Relaxed structures: Mg3Sc

The outermost plane of Mg on both faces of a (111) film of Mg3Sc was replaced by Al, Pd or Pt. The film has 12 atoms in its cell. They relaxed, at the in-plane lattice that an earlier step gave it.

A (111) film of Mg3Sc, about 8 Å thick, relaxed in PBEsol (GPAW):
12
Lattice="6.336 0 0 -3.168 5.4872 0 0 0 18.1724" pbc="T T F"
Mg 0 1.811 6.513
Mg -1.6 4.582 6.513
Mg 1.6 4.582 6.513
Sc 3.168 1.829 6.554
Mg 1.584 0.915 9.086
Mg 4.752 0.915 9.086
Sc 0 3.658 9.086
Mg 3.168 3.658 9.086
Sc 0 0 11.619
Mg 3.168 0.018 11.659
Mg 1.6 2.734 11.659
Mg 4.736 2.734 11.659

A (111) film of Mg3Sc, about 8 Å thick, relaxed in revPBE (Quantum ESPRESSO):
12
Lattice="6.336 0 0 -3.168 5.4872 0 0 0 18.1724" pbc="T T F"
Mg 0 1.81 6.446
Mg -1.6 4.582 6.446
Mg 1.6 4.582 6.446
Sc 3.168 1.829 6.484
Mg 1.584 0.915 9.086
Mg 4.752 0.915 9.086
Sc 0 3.658 9.086
Mg 3.168 3.658 9.086
Sc 0 0 11.688
Mg 3.168 0.019 11.727
Mg 1.6 2.734 11.727
Mg 4.736 2.734 11.727

A (111) film of Mg3Sc, about 8 Å thick, with Al for the outermost Mg, relaxed in PBEsol (GPAW):
12
Lattice="6.336 0 0 -3.168 5.4872 0 0 0 18.147" pbc="T T F"
Sc 3.168 1.829 6.564
Al 0 1.753 6.698
Al -1.65 4.611 6.698
Al 1.65 4.611 6.698
Mg 1.584 0.915 9.073
Mg 4.752 0.915 9.073
Sc 0 3.658 9.073
Mg 3.168 3.658 9.073
Al 3.168 0.076 11.449
Al 1.65 2.705 11.449
Al 4.686 2.705 11.449
Sc 0 0 11.583

A (111) film of Mg3Sc, about 8 Å thick, with Pd for the outermost Mg, relaxed in PBEsol (GPAW):
12
Lattice="6.336 0 0 -3.168 5.4872 0 0 0 18.147" pbc="T T F"
Sc 3.168 1.829 6.586
Pd 0 1.91 7.098
Pd -1.514 4.532 7.098
Pd 1.514 4.532 7.098
Mg 1.584 0.915 9.073
Mg 4.752 0.915 9.073
Sc 0 3.658 9.073
Mg 3.168 3.658 9.073
Pd -1.514 2.784 11.049
Pd 1.514 2.784 11.049
Pd 0 5.406 11.049
Sc 0 0 11.561

A (111) film of Mg3Sc, about 8 Å thick, with Pt for the outermost Mg, relaxed in PBEsol (GPAW):
12
Lattice="6.336 0 0 -3.168 5.4872 0 0 0 18.147" pbc="T T F"
Sc 3.168 1.829 6.586
Pt 0 1.915 7.093
Pt -1.509 4.53 7.093
Pt 1.509 4.53 7.093
Mg 1.584 0.915 9.073
Mg 4.752 0.915 9.073
Sc 0 3.658 9.073
Mg 3.168 3.658 9.073
Pt -1.509 2.787 11.054
Pt 1.509 2.787 11.054
Pt 0 5.401 11.054
Sc 0 0 11.561

A (111) film of Mg3Sc, about 8 Å thick, with Pt for the outermost Mg, relaxed in revPBE (Quantum ESPRESSO):
12
Lattice="6.336 0 0 -3.168 5.4872 0 0 0 18.147" pbc="T T F"
Sc 3.168 1.829 6.539
Pt 0 1.87 7.048
Pt -1.549 4.552 7.048
Pt 1.549 4.552 7.048
Mg 1.584 0.915 9.073
Mg 4.752 0.915 9.073
Sc 0 3.658 9.073
Mg 3.168 3.658 9.073
Pt -1.549 2.764 11.099
Pt 1.549 2.764 11.099
Pt 0 5.447 11.099
Sc 0 0 11.608
